Orthorhombic Ta2AsP from first principles

This crystal was derived from Nb2AsP (Imm2; itself made from NbP by substitution) by replacing Nb by Ta.

How was it computed?
Structure relaxed by PBE in the program GPAW. Relaxed separately: the machine-learned potential PET-OMat-S.

Computing times, on virtual CPUs of a shared server
Method | k-points | One run
PBE (GPAW) | 10×10×10 | 2.9 min on 2 CPUs
PET-OMat-S | n/a | under 1 s on 1 CPU
One run is the wall time to compute the 4-atom cell from scratch, at fixed geometry with those k-points, plus any analysis of its bands, orbitals and charges, which differs between methods.

The density of states is a broadened average over interpolated bands, and can be 20% or more from the value at the Fermi level itself. The formation energy's elemental references include orthorhombic P.

Where are the atoms?
The crystal is orthorhombic (Imm2). Its primitive cell in JSON:
{"lattice_angstrom": [[0.0, -3.3805, 0.0], [-3.4209, 0.0, 0.0], [1.7104, -1.6902, -5.8009]], "species": ["P", "As", "Ta", "Ta"], "fractional": [[0.0825, 0.9175, 0.8351], [0.3331, 0.1669, 0.3338], [0.5047, 0.4953, 0.9906], [0.745, 0.755, 0.51]]}

What does the calculation predict?
Method | Formation energy (eV/atom) | Volume per atom (Å³) | Bulk modulus (GPa) | Density of states within 0.4 eV of E_F (states/eV per atom)
PBE | −0.743 | 16.77 | n/a | 0.21
PET-OMat-S | −0.716 | 16.74 | 190 | n/a

It has no band gap in PBE, and the states at the Fermi level are mainly Ta d.

What is known of its stability?
At 0 K, PET-OMat-S finds no imaginary vibration in a supercell of 16 atoms.